U2CuNiP4 (P-4m2)

U2CuNiP4 was built from UNiSb2 (P4/nmm) by replacing Sb by P, then making a 1 + 1 superlattice of Ni and Cu (100) planes.

PBEsol: plane-wave DFT (our DFT code), gave the structure
HSE06: hybrid DFT (our DFT code), at the PBEsol geometry

Computing times, on virtual CPUs of a shared AMD EPYC server
Method | k-points | One run
PBEsol (our DFT code) | 10×10×4 | 2.1 min on 2 CPUs
r2SCAN (our DFT code) | 10×10×4 | 76 s on 4 CPUs
mTASK (VASP) | 10×10×4 | not given
HISS (our DFT code) | 10×10×4 | 14 min on 12 CPUs
HSE06 (our DFT code) | 10×10×4 | 12 min on 12 CPUs
One run is the wall time to compute the 8-atom cell from scratch, at fixed geometry with those k-points, plus any analysis of its bands, orbitals and charges, which differs between methods.

The formation energy's elemental references include orthorhombic P. In compounds of U, Np and Pu the orbital moment opposes the spin and is usually the larger, so a spin moment doesn't compare with a measured moment. Several 5f metals to which DFT gives moments, such as δ-Pu and UAl2, really have no magnetic order. Spin-orbit coupling is strong in a 5f shell, and a method leaves it out unless its name or settings say otherwise. Spin-orbit coupling splits 5f bands by about 1 eV, so the gaps, masses and densities of states of a method without it are rough. PBEsol: Without a Hubbard U, the 5f levels lie too near the Fermi level, and PBEsol's volumes for magnetic 5f compounds are typically 4 to 5% below the measured ones. HSE06: A partly filled 5f shell can settle in one of several states, which need not be the lowest, nor the same in every cell. HSE06 tends to make a metal's bands too wide and its moments too large, so a GGA is often nearer to measurement. The density of states is a broadened average over interpolated bands, and can be 20% or more from the value at the Fermi level itself. Bulk U2CuNiP4 (1 + 1 superlattice) was computed with parallel spins. At its relaxed geometry under PBEsol, the lower of two antiparallel starts ends within 15 meV per magnetic atom, so the true order is left open. The k-mesh alone can make changes of about 3% in the density of states, so its trend here is hardly resolved.

The crystal is tetragonal (P-4m2). Its primitive cell in POSCAR format:
U2CuNiP4
1.0
0 3.6987 0
0 0 3.6987
9.1054 0 0
Cu Ni P U
1 1 4 2
Direct
0 0 0
0.5 0.5 0
0 0 0.5
0.5 0.5 0.5
0 0.5 0.158
0.5 0 0.842
0 0.5 0.7328
0.5 0 0.2672

At 0 K, the machine-learned potential PET-OMat-S finds no imaginary vibration in a supercell of 32 atoms.

Formation energy (eV/atom): PBEsol gives −0.736
Spin moment per atom (μB): PBEsol gives 0.39, HSE06 gives 0.48
Volume per atom (Å³): PBEsol gives 15.57
Density of states within 0.4 eV of E_F (states/eV per atom): PBEsol gives 1.30, HSE06 gives 0.21

It has no band gap in PBEsol, and the states at the Fermi level are mainly U f. It has none in HISS or HSE06 either.